Relaxed structures: Al2PbGeI2

In a sheet of Al2PbGeI2, one Ge atom in 4 was replaced by Si, In or Sn. All runs used one cell of 24 atoms, in which the atoms and the in-plane lattice relaxed.

A sheet of Al2PbGeI2, relaxed in PBE (VASP):
24
Lattice="8.1402 0 0 -4.0701 7.0496 0 0 0 21.5445" pbc="T T F"
I 2.035 1.175 6.45
I 6.105 1.175 6.45
I 0 4.7 6.45
I 4.07 4.7 6.45
Al 0 0 8.288
Al 4.07 0 8.288
Al -2.035 3.525 8.288
Al 2.035 3.525 8.288
Ge 0 2.35 9.573
Ge 4.07 2.35 9.573
Ge -2.035 5.875 9.573
Ge 2.035 5.875 9.573
Pb 2.035 1.175 11.32
Pb 6.105 1.175 11.32
Pb 0 4.7 11.32
Pb 4.07 4.7 11.32
Al 0 0 13.332
Al 4.07 0 13.332
Al -2.035 3.525 13.332
Al 2.035 3.525 13.332
I 0 2.35 15.124
I 4.07 2.35 15.124
I -2.035 5.875 15.124
I 2.035 5.875 15.124

Si substituting for Ge in a sheet of Al2PbGeI2, 1 in 4, relaxed in PBE (VASP):
24
Lattice="8.1286 0 0 -4.0643 7.0395 0 0 0 21.5445" pbc="T T F"
I 2.03 1.174 6.458
I 6.099 1.174 6.458
I 0 4.691 6.458
I 4.064 4.693 6.507
Al 4.064 0 8.256
Al 0 0.052 8.333
Al -1.987 3.494 8.333
Al 1.987 3.494 8.333
Si 0 2.347 9.586
Ge 4.064 2.332 9.569
Ge -2.02 5.874 9.569
Ge 2.02 5.874 9.569
Pb 2.017 1.182 11.3
Pb 6.112 1.182 11.3
Pb 0 4.675 11.3
Pb 4.064 4.693 11.299
Al 0 0.001 13.32
Al 4.064 0 13.31
Al -2.031 3.519 13.32
Al 2.031 3.519 13.32
I 0 2.347 15.109
I 4.064 2.347 15.113
I -2.033 5.866 15.113
I 2.033 5.866 15.113

In substituting for Ge in a sheet of Al2PbGeI2, 1 in 4, relaxed in PBE (VASP):
24
Lattice="8.1904 0 0 -4.0952 7.0931 0 0 0 21.5445" pbc="T T F"
I 2.08 1.164 6.347
I 6.111 1.164 6.347
I 0 4.766 6.347
I 4.095 4.729 6.382
Al 4.095 0 8.103
Al 2.16 3.611 8.229
Al 6.031 3.611 8.229
Al 4.095 6.964 8.229
Ge 4.095 2.243 9.562
Ge -1.943 5.972 9.562
Ge 1.943 5.972 9.562
In 0 2.364 9.667
Pb 4.095 4.729 11.166
Pb 2.208 1.09 11.481
Pb 5.983 1.09 11.481
Pb 0 4.914 11.481
Al 2.102 3.578 13.317
Al 6.088 3.578 13.317
Al 4.095 7.03 13.317
Al 4.095 0 13.533
I 0 2.364 15.012
I 4.095 2.349 15.224
I -2.035 5.918 15.224
I 2.035 5.918 15.224

Sn substituting for Ge in a sheet of Al2PbGeI2, 1 in 4, relaxed in PBE (VASP):
24
Lattice="8.1852 0 0 -4.0926 7.0886 0 0 0 21.5445" pbc="T T F"
I 4.093 4.726 6.345
I 2.06 1.174 6.398
I 6.125 1.174 6.398
I 0 4.741 6.398
Al 2.134 3.595 8.198
Al 6.051 3.595 8.198
Al 4.093 6.987 8.198
Al 4.093 0 8.252
Ge 4.093 2.338 9.565
Sn 0 2.363 9.642
Ge -2.025 5.919 9.565
Ge 2.025 5.919 9.565
Pb 4.093 4.726 11.291
Pb 2.144 1.125 11.422
Pb 6.041 1.125 11.422
Pb 0 4.838 11.422
Al 2.071 3.559 13.34
Al 6.114 3.559 13.34
Al 4.093 7.06 13.34
Al 4.093 0 13.45
I 0 2.363 15.089
I 4.093 2.366 15.17
I -2.049 5.906 15.17
I 2.049 5.906 15.17
